Relaxed structures: Cd4Zn4S7Te

One point defect at a time was put into Cd4Zn4S7Te: Zn vacancy (site 2 of 4); Cd vacancy (site 4 of 4); Te-on-Cd antisite (site 4 of 4). The perfect cell has 32 atoms. Its lattice was held, and the atoms relaxed.

Cd4Zn4S7Te (Pm), relaxed in r2SCAN:
{"group": "Pm", "cell": {"a": 9.664, "b": 4.011, "c": 9.664, "beta": 93.71}, "sites": [["Cd", "1a", 0.0776, 0, 0.4105], ["Cd", "1a", 0.1783, 0, 0.8289], ["Cd", "1a", 0.5786, 0, 0.9491], ["Cd", "1b", 0.9177, 0.5, 0.0771], ["S", "1a", 0.2816, 0, 0.5917], ["S", "1a", 0.3441, 0, 0.0469], ["S", "1a", 0.7706, 0, 0.1362], ["S", "1a", 0.8471, 0, 0.5211], ["S", "1b", 0.0158, 0.5, 0.8382], ["S", "1b", 0.118, 0.5, 0.2612], ["S", "1b", 0.5231, 0.5, 0.3517], ["Te", "1b", 0.6039, 0.5, 0.7577], ["Zn", "1a", 0.6615, 0, 0.347], ["Zn", "1b", 0.3382, 0.5, 0.1772], ["Zn", "1b", 0.4066, 0.5, 0.5593], ["Zn", "1b", 0.8454, 0.5, 0.6545]]}

Cd4Zn4S7Te (Pm), relaxed in PBEsol:
{"group": "Pm", "cell": {"a": 9.583, "b": 3.979, "c": 9.585, "beta": 93.64}, "sites": [["Cd", "1a", 0.0513, 0, 0.4213], ["Cd", "1a", 0.1705, 0, 0.8221], ["Cd", "1a", 0.5894, 0, 0.9222], ["Cd", "1b", 0.9226, 0.5, 0.0825], ["S", "1a", 0.4077, 0, 0.7191], ["S", "1a", 0.479, 0, 0.1526], ["S", "1a", 0.8644, 0, 0.2295], ["S", "1a", 0.9536, 0, 0.6559], ["S", "1b", 0.1609, 0.5, 0.984], ["S", "1b", 0.6484, 0.5, 0.4767], ["S", "1b", 0.7388, 0.5, 0.8822], ["Te", "1b", 0.2429, 0.5, 0.3962], ["Zn", "1a", 0.6529, 0, 0.3385], ["Zn", "1b", 0.3455, 0.5, 0.1538], ["Zn", "1b", 0.4408, 0.5, 0.5941], ["Zn", "1b", 0.8232, 0.5, 0.6614]]}

Cd4Zn4S7Te (Pm), relaxed in r2SCAN+D3(BJ):
{"group": "Pm", "cell": {"a": 9.612, "b": 3.986, "c": 9.616, "beta": 93.71}, "sites": [["Cd", "1a", 0.0767, 0, 0.4104], ["Cd", "1a", 0.1791, 0, 0.8287], ["Cd", "1a", 0.579, 0, 0.9498], ["Cd", "1b", 0.918, 0.5, 0.0762], ["S", "1a", 0.2813, 0, 0.5912], ["S", "1a", 0.3439, 0, 0.047], ["S", "1a", 0.7711, 0, 0.1369], ["S", "1a", 0.8466, 0, 0.5213], ["S", "1b", 0.0161, 0.5, 0.8378], ["S", "1b", 0.1181, 0.5, 0.2609], ["S", "1b", 0.5233, 0.5, 0.3517], ["Te", "1b", 0.6035, 0.5, 0.7576], ["Zn", "1a", 0.6612, 0, 0.3474], ["Zn", "1b", 0.3385, 0.5, 0.1774], ["Zn", "1b", 0.4063, 0.5, 0.559], ["Zn", "1b", 0.8453, 0.5, 0.6546]]}

A neutral Zn vacancy (site 2 of 4) in Cd4Zn4S7Te (Pm), 32-atom cell, relaxed in r2SCAN:
31
Lattice="0 -8.0213 0 9.6642 0 -0.0086 -0.6168 4.0107 9.644" pbc="T T T"
Cd 8.813 -6.016 0.673
Cd 8.875 -2.005 0.804
Zn 3.342 -2.005 1.5
S 4.5 -3.998 1.579
S 4.5 -0.012 1.579
S 8.229 -4.033 2.215
S 8.229 0.023 2.215
Zn 6.115 -3.983 3.258
Zn 6.115 -0.028 3.258
Te 2.385 -6.016 3.358
Te 2.084 -2.005 3.841
Cd 0.29 -4.157 4.033
Cd 0.29 0.146 4.033
S 6.014 -6.016 4.606
S 5.982 -2.005 4.632
Zn 3.907 2.005 5.63
Zn 3.919 -2.005 5.77
S 8.848 -4.039 6.287
S 8.848 0.029 6.287
Zn 7.574 -2.005 6.371
Zn 7.521 2.005 6.424
S 3.444 -4.044 6.885
S 3.444 0.034 6.885
Cd 1.108 -3.964 8.029
Cd 1.108 -0.046 8.029
S 6.486 -2.005 8.447
S 6.544 2.005 8.543
Cd 5.012 -4.014 8.947
Cd 5.012 0.004 8.947
S 0.976 2.005 9.54
S 0.899 -2.005 9.565

A neutral Zn vacancy (site 2 of 4) in Cd4Zn4S7Te (Pm), 32-atom cell, relaxed in PBEsol:
31
Lattice="0 -7.9575 0 9.5832 0 -0.0026 -0.6058 3.9788 9.5663" pbc="T T T"
Cd 8.737 -5.968 0.669
Cd 8.803 -1.989 0.819
Zn 3.322 -1.989 1.489
S 4.446 -3.993 1.569
S 4.446 0.014 1.569
S 8.167 -4.007 2.206
S 8.167 0.029 2.206
Zn 6.062 -3.955 3.237
Zn 6.062 -0.024 3.237
Te 2.403 -5.968 3.276
Te 2.069 -1.989 3.81
Cd 0.311 -4.152 3.995
Cd 0.311 0.173 3.995
S 5.966 -5.968 4.577
S 5.931 -1.989 4.594
Zn 3.851 1.989 5.569
Zn 3.88 -1.989 5.731
S 8.788 -4.007 6.239
S 8.788 0.028 6.239
Zn 7.522 -1.989 6.315
Zn 7.466 1.989 6.383
S 3.407 -4.014 6.839
S 3.407 0.035 6.839
Cd 1.095 -3.928 7.973
Cd 1.095 -0.051 7.973
S 6.436 -1.989 8.383
S 6.495 1.989 8.495
Cd 4.969 -3.984 8.874
Cd 4.969 0.006 8.874
S 0.911 -1.989 9.516
S 0.969 1.989 9.465

A neutral Zn vacancy (site 2 of 4) in Cd4Zn4S7Te (Pm), 32-atom cell, relaxed in r2SCAN+D3(BJ):
31
Lattice="0 -7.973 0 9.6156 0 -0.0086 -0.6138 3.9865 9.5927" pbc="T T T"
Cd 8.78 -5.98 0.658
Cd 8.836 -1.993 0.804
Zn 3.324 -1.993 1.496
S 4.461 -3.993 1.576
S 4.461 0.007 1.576
S 8.184 -4.014 2.201
S 8.184 0.028 2.201
Zn 6.08 -3.964 3.241
Zn 6.08 -0.022 3.241
Te 2.387 -5.98 3.317
Te 2.068 -1.993 3.825
Cd 0.292 -4.147 4.008
Cd 0.292 0.16 4.008
S 5.988 -5.98 4.584
S 5.953 -1.993 4.6
Zn 3.881 1.993 5.589
Zn 3.901 -1.993 5.739
S 8.807 -4.016 6.256
Zn 7.54 -1.993 6.328
S 8.807 0.029 6.256
Zn 7.482 1.993 6.398
S 3.426 -4.022 6.847
S 3.426 0.035 6.847
Cd 1.105 -3.936 7.985
Cd 1.105 -0.051 7.985
S 6.455 -1.993 8.397
S 6.506 1.993 8.507
Cd 4.979 -3.987 8.907
Cd 4.979 0 8.907
S 0.921 -1.993 9.534
S 0.973 1.993 9.489

A neutral Cd vacancy (site 4 of 4) in Cd4Zn4S7Te (Pm), 32-atom cell, spin-polarized, relaxed in r2SCAN:
31
Lattice="0 -8.0213 0 9.6642 0 -0.0086 -0.6168 4.0107 9.644" pbc="T T T"
Cd 8.75 -5.962 0.68
Cd 8.75 -2.059 0.68
Zn 3.321 -5.968 1.406
Zn 3.321 -2.054 1.406
S 4.533 0 1.447
S 4.555 -4.011 1.486
S 8.198 0 2.137
S 8.235 -4.011 2.25
Zn 6.08 -4.011 3.242
Zn 6.108 0 3.247
Te 2.142 -6.031 3.826
Te 2.142 -1.99 3.826
Cd 0.154 0 4.022
Cd 0.2 -4.011 4.132
S 6.005 -6.021 4.594
S 6.005 -2.001 4.594
Zn 3.986 -1.978 5.795
Zn 3.986 1.978 5.795
S 8.849 0 6.315
S 8.795 -4.011 6.38
Zn 7.518 -1.979 6.46
Zn 7.518 1.979 6.46
S 3.495 -4.011 6.907
S 3.544 0 6.912
Cd 1.229 0 7.931
Cd 1.161 -4.011 7.986
S 6.441 -1.86 8.477
S 6.441 1.86 8.477
Cd 5.217 -4.011 8.853
S 0.927 -1.989 9.519
S 0.927 1.989 9.519

A neutral Cd vacancy (site 4 of 4) in Cd4Zn4S7Te (Pm), 32-atom cell, spin-polarized, relaxed in PBEsol:
31
Lattice="0 -7.9575 0 9.5832 0 -0.0026 -0.6058 3.9788 9.5663" pbc="T T T"
Cd 8.67 -5.914 0.675
Cd 8.67 -2.044 0.675
Zn 3.293 -5.919 1.387
Zn 3.293 -2.038 1.387
S 4.501 0 1.425
S 4.532 -3.979 1.462
S 8.133 0 2.119
S 8.171 -3.979 2.24
Zn 6.027 -3.979 3.23
Zn 6.055 0 3.226
Te 2.141 -5.987 3.792
Te 2.141 -1.97 3.792
Cd 0.164 0 3.98
Cd 0.216 -3.979 4.097
S 5.954 -5.974 4.563
S 5.954 -1.984 4.563
Zn 3.945 -1.948 5.763
Zn 3.945 1.948 5.763
S 8.726 -3.979 6.334
S 8.785 0 6.263
Zn 7.46 -1.963 6.416
Zn 7.46 1.963 6.416
S 3.463 -3.979 6.858
S 3.542 0 6.914
Cd 1.149 -3.979 7.927
Cd 1.223 0 7.856
S 6.375 -1.819 8.419
S 6.375 1.819 8.419
Cd 5.194 -3.979 8.769
S 0.913 -1.97 9.439
S 0.913 1.97 9.439

A neutral Cd vacancy (site 4 of 4) in Cd4Zn4S7Te (Pm), 32-atom cell, spin-polarized, relaxed in r2SCAN+D3(BJ):
31
Lattice="0 -7.973 0 9.6156 0 -0.0086 -0.6138 3.9865 9.5927" pbc="T T T"
Cd 8.698 -5.919 0.663
Cd 8.698 -2.054 0.663
Zn 3.311 -5.92 1.401
S 4.561 -3.986 1.434
Zn 3.311 -2.053 1.401
S 4.505 0 1.441
S 8.152 0 2.111
S 8.196 -3.986 2.242
Zn 6.044 -3.986 3.213
Zn 6.074 0 3.227
Te 2.136 -5.992 3.814
Te 2.136 -1.981 3.814
Cd 0.153 0 3.987
Cd 0.195 -3.986 4.123
S 5.978 -5.983 4.564
S 5.978 -1.99 4.564
Zn 3.974 -1.965 5.771
Zn 3.974 1.965 5.771
S 8.813 0 6.28
S 8.743 -3.986 6.363
Zn 7.476 -1.962 6.429
Zn 7.476 1.962 6.429
S 3.48 -3.986 6.875
S 3.546 0 6.899
Cd 1.157 -3.986 7.948
Cd 1.228 0 7.887
S 6.381 -1.818 8.43
S 6.381 1.818 8.43
Cd 5.198 -3.986 8.815
S 0.918 -1.975 9.475
S 0.918 1.975 9.475

A neutral Te-on-Cd antisite (site 4 of 4) in Cd4Zn4S7Te (Pm), 32-atom cell, relaxed in r2SCAN:
32
Lattice="0 -8.0213 0 9.6642 0 -0.0086 -0.6168 4.0107 9.644" pbc="T T T"
Cd 8.873 -6.083 0.676
Cd 8.855 -2.076 0.823
Zn 3.243 -6.106 1.51
Zn 3.207 -1.977 1.519
S 4.564 -0.028 1.471
S 4.368 -4.041 1.8
S 8.19 -4.095 2.171
S 8.213 -0.03 2.181
Zn 6.147 -4.062 3.314
Zn 6.125 -0.049 3.251
Te 2.06 -6.022 3.804
Te 2.085 -1.947 3.875
Cd 0.248 -3.976 3.985
Cd 0.187 0.02 4.068
S 5.988 -6.078 4.602
S 6.033 -2.047 4.596
Zn 3.886 2.063 5.642
Zn 3.968 -2.093 5.696
S 8.877 -4.115 6.261
S 8.813 -0.065 6.32
Zn 7.6 1.928 6.312
Zn 7.598 -2.134 6.393
S 3.457 -0.007 6.79
S 3.531 -4.032 6.93
Cd 1.167 -4.055 7.915
Cd 1.104 -0.008 7.932
S 6.675 -1.966 8.43
S 6.647 2.111 8.45
Cd 5.175 -3.841 8.893
Te 4.641 0.63 8.977
S 1.016 -2.037 9.469
S 0.926 1.98 9.514

A neutral Te-on-Cd antisite (site 4 of 4) in Cd4Zn4S7Te (Pm), 32-atom cell, relaxed in PBEsol:
32
Lattice="0 -7.9575 0 9.5832 0 -0.0026 -0.6058 3.9788 9.5663" pbc="T T T"
Cd 8.778 -6.039 0.663
Cd 8.778 -2.061 0.827
S 4.543 -0.031 1.45
Zn 3.206 -6.083 1.49
Zn 3.2 -1.966 1.465
S 4.32 -4.028 1.799
S 8.133 -4.069 2.161
S 8.156 -0.026 2.17
Zn 6.08 -0.055 3.232
Zn 6.102 -4.041 3.294
Te 2.055 -5.952 3.78
Te 2.089 -1.904 3.823
Cd 0.26 -3.913 3.953
Cd 0.195 0.04 4.039
S 5.943 -6.039 4.573
S 5.988 -2.04 4.56
Zn 3.86 2.023 5.62
Zn 3.934 -2.091 5.653
S 8.811 -4.078 6.216
Zn 7.539 -2.119 6.348
S 8.747 -0.07 6.276
Zn 7.545 1.911 6.272
S 3.419 -0.029 6.747
S 3.502 -4.012 6.887
Cd 1.158 -4.035 7.852
Cd 1.099 -0.023 7.872
S 6.588 -1.881 8.362
S 6.601 2.122 8.397
Cd 5.147 -3.789 8.813
Te 4.597 0.637 8.936
S 0.991 -2.037 9.393
S 0.915 1.953 9.428

A neutral Te-on-Cd antisite (site 4 of 4) in Cd4Zn4S7Te (Pm), 32-atom cell, relaxed in r2SCAN+D3(BJ):
32
Lattice="0 -7.973 0 9.6156 0 -0.0086 -0.6138 3.9865 9.5927" pbc="T T T"
Cd 8.832 -6.048 0.658
Cd 8.813 -2.071 0.811
Zn 3.221 -6.074 1.506
Zn 3.186 -1.966 1.514
S 4.539 -0.03 1.466
S 4.335 -4.021 1.806
S 8.142 -4.078 2.152
S 8.164 -0.031 2.156
Zn 6.091 -0.052 3.235
Zn 6.114 -4.044 3.298
Te 2.045 -5.977 3.792
Te 2.076 -1.921 3.864
Cd 0.24 -3.936 3.956
Cd 0.172 0.031 4.038
S 5.96 -6.048 4.577
S 6.008 -2.039 4.567
Zn 3.87 2.042 5.617
Zn 3.958 -2.087 5.671
S 8.833 -4.094 6.229
S 8.771 -0.069 6.288
Zn 7.562 1.911 6.279
Zn 7.563 -2.125 6.354
S 3.454 -0.015 6.762
S 3.52 -4.014 6.898
Cd 1.166 -4.036 7.866
Cd 1.11 -0.011 7.879
S 6.63 -1.923 8.376
S 6.613 2.109 8.403
Cd 5.152 -3.801 8.856
Te 4.617 0.634 8.948
S 1.013 -2.029 9.415
S 0.923 1.963 9.462
